Relaxed structures: FeAl

In FeAl, one Al atom in 16 was replaced by Sb or Pt. All runs used one cell of 32 atoms, in which the atoms and the lattice relaxed.

Sb substituting for Al in FeAl (Pm-3m), 1 in 16, spin-polarized, relaxed in PBEsol:
{"group": "Fm-3m", "cell": {"a": 11.433}, "sites": [["Al", "4b", 0, 0, 0.5], ["Al", "8c", 0.25, 0.25, 0.25], ["Al", "24d", 0, 0.25, 0.25], ["Al", "24e", 0, 0, 0.2538], ["Fe", "32f", 0.125, 0.125, 0.375], ["Fe", "32f", 0.1264, 0.1264, 0.1264], ["Sb", "4a", 0, 0, 0]]}

Pt substituting for Al in FeAl (Pm-3m), 1 in 16, spin-polarized, relaxed in PBEsol:
{"group": "Fm-3m", "cell": {"a": 11.405}, "sites": [["Al", "4b", 0, 0, 0.5], ["Al", "8c", 0.25, 0.25, 0.25], ["Al", "24d", 0, 0.25, 0.25], ["Al", "24e", 0, 0, 0.2481], ["Fe", "32f", 0.1248, 0.1248, 0.3752], ["Fe", "32f", 0.1266, 0.1266, 0.1266], ["Pt", "4a", 0, 0, 0]]}
